Relaxed structures from a DFT study of interstitial Cu in Pb2ZrTiO6 (R3m)

They can include metastable forms and reference structures, such as a clean host or a free molecule. Learned potentials proposed many of the starting structures, and made any amorphous part.

A periodic cell (CuO36Pb12Ti6Zr6, charge +2, net moment 1 μB), relaxed in DD-RSH-CAM:
61
Lattice="5.7339 -6.621 -4.7477 -2.867 8.2762 -4.7477 5.7339 6.621 4.7477" pbc="T T T"
O 4.121 2.502 -7.623
Ti 2.903 1.672 -6.259
O 5.715 -1.682 -5.312
O 4.243 0.854 -5.315
O 2.72 3.292 -5.3
O 4.306 5.71 -5.297
O 1.394 5.787 -5.3
O 7.114 5.791 -5.263
Pb 0.256 3.399 -4.893
Pb 5.941 3.341 -4.772
Pb 2.537 8.128 -4.575
Zr 5.648 -0.023 -3.988
Zr 2.968 4.922 -3.858
Zr 8.644 5.052 -3.875
O 4.167 -0.942 -2.905
O 1.347 4.074 -2.875
O 7.046 4.151 -2.867
O 7.134 8.971 -2.895
O 7.138 -0.819 -2.807
O 5.739 1.649 -2.805
Pb 9.18 1.977 -2.832
O 4.348 3.97 -2.814
O 2.749 6.673 -2.839
O 8.521 6.74 -2.848
O 1.383 9.002 -2.83
O 4.132 9.078 -2.796
Pb 0.153 6.666 -2.459
Pb 5.966 6.731 -2.502
Pb 5.82 -3.203 -2.39
Pb 2.99 1.712 -2.383
Cu 7.092 0.782 -1.695
Ti 8.675 -1.713 -1.494
Ti 2.864 -1.629 -1.503
Ti 0.09 3.346 -1.482
Ti 5.701 3.377 -1.485
Ti 2.925 8.293 -1.458
O 8.464 -0.045 -0.576
O 1.413 2.441 -0.575
O 7.084 2.402 -0.591
O 10.077 2.466 -0.571
O 1.39 7.409 -0.579
O 7.135 7.444 -0.583
O 4.299 12.37 -0.581
O 2.887 -0.047 -0.531
O 4.264 2.492 -0.538
O 5.711 4.918 -0.51
O 4.19 7.431 -0.46
O 2.762 9.87 -0.467
Pb 0.019 0.162 -0.042
Pb 8.66 4.873 -0.032
Pb 2.95 5.128 0.002
Zr 8.563 1.612 0.822
Zr 2.829 1.744 0.899
Zr 5.819 6.58 0.868
O 8.478 3.357 1.84
O 2.771 3.451 1.909
O 4.206 5.734 1.888
O 7.225 5.691 1.92
O 5.694 8.364 1.857
O 4.341 10.678 1.901
Pb 5.957 3.296 2.28

A periodic cell (CuO36Pb12Ti6Zr6, charge +2, atomic moments summing to 0.9 μB), relaxed in r2SCAN:
61
Lattice="5.7339 -6.621 -4.7477 -2.867 8.2762 -4.7477 5.7339 6.621 4.7477" pbc="T T T"
O 4.106 2.535 -7.605
Ti 2.899 1.675 -6.272
O 5.694 -1.698 -5.257
O 4.267 0.861 -5.292
O 2.696 3.294 -5.277
O 4.326 5.682 -5.283
O 1.417 5.798 -5.274
O 7.135 5.785 -5.269
Pb 0.23 3.396 -4.931
Pb 2.939 -1.715 -4.842
Pb 5.927 3.358 -4.845
Pb 2.525 8.131 -4.651
Zr 5.671 -0.014 -3.974
Zr 2.951 4.929 -3.876
Zr 8.645 5.043 -3.881
O 4.162 -0.897 -2.871
O 7.138 -0.835 -2.752
O 5.768 1.677 -2.786
O 4.314 3.942 -2.801
O 1.323 4.117 -2.847
O 7.02 4.186 -2.849
O 2.779 6.681 -2.817
O 8.543 6.746 -2.844
O 1.378 9.004 -2.772
O 7.124 8.966 -2.844
O 4.127 9.125 -2.784
Pb 0.157 6.636 -2.488
Pb 5.96 6.703 -2.544
Pb 5.823 -3.23 -2.448
Pb 2.962 1.705 -2.446
Cu 7.117 0.795 -1.67
Ti 8.677 -1.706 -1.528
Ti 2.864 -1.642 -1.518
Ti 0.07 3.333 -1.505
Ti 5.703 3.375 -1.513
Ti 2.921 8.292 -1.494
O 1.423 2.42 -0.582
O 7.119 2.43 -0.576
O 7.155 7.401 -0.567
O 4.314 12.33 -0.564
O 8.461 -0.052 -0.525
O 2.86 -0.046 -0.485
O 4.286 2.449 -0.521
O 10.082 2.422 -0.54
O 5.675 4.918 -0.485
O 1.419 7.374 -0.541
O 4.222 7.434 -0.46
O 2.741 9.867 -0.428
Pb 0.032 0.157 -0.103
Pb 2.957 5.121 -0.078
Zr 8.596 1.636 0.823
Zr 2.844 1.728 0.887
Zr 5.819 6.588 0.855
Pb 3.387 8.548 1.838
O 8.506 3.382 1.863
O 2.764 3.464 1.885
O 4.189 5.775 1.902
O 5.715 8.378 1.856
O 7.204 5.7 1.964
O 4.324 10.693 1.956
Pb 5.939 3.298 2.229
